Computed properties of HfMoP2 (Imm2)

The starting structure is that of NbP (I4_1md), with Nb replaced by equal parts of Hf and Mo in one ordered arrangement.

Structure relaxed by PBE in the program Quantum ESPRESSO. Also run on that structure: all-electron WC (FLEUR). Relaxed separately: the machine-learned potential PET-MAD-S 1.6.

Computing times, on virtual CPUs of a shared server
Method | k-points | One run
PBE (Quantum ESPRESSO) | 13×13×13 | 3.2 min on 8 CPUs
WC (FLEUR) | 13×13×13 | not given
PET-MAD-S 1.6 | n/a | under 1 s on 1 CPU
One run is the wall time to compute the 4-atom cell from scratch, at fixed geometry with those k-points, plus any analysis of its bands, orbitals and charges, which differs between methods.

The density of states is a broadened average over interpolated bands, and can be 20% or more from the value at the Fermi level itself. The formation energy's elemental references include orthorhombic P. The Fermi velocity is from interpolated bands, which at times puts it 10 to 20% too low.

Property | Method and value
Formation energy (eV/atom) | PBE gives −0.933, PET-MAD-S 1.6 gives −1.005
Volume per atom (Å³) | PBE gives 16.18, PET-MAD-S 1.6 gives 16.00
Bulk modulus (GPa) | PET-MAD-S 1.6 gives 156
Density of states at E_F (states/eV per atom) | PBE gives 0.15, WC gives 0.15
Mean Fermi velocity (10⁵ m/s) | WC gives 3.1

It has no band gap in PBE, and the states at the Fermi level are mainly Mo d and Hf d.

At 0 K, PET-MAD-S 1.6 finds no imaginary vibration in a supercell of 32 atoms.

The crystal is orthorhombic (Imm2). Its primitive cell in fractional coordinates:
a, b, c = 6.257, 6.257, 6.257 Å; α, β, γ = 148.23°, 149.78°, 44.42°
P 0.09 0.09 0
P 0.3283 0.8283 0.5
Mo 0.748 0.248 0.5
Hf 0.499 0.499 0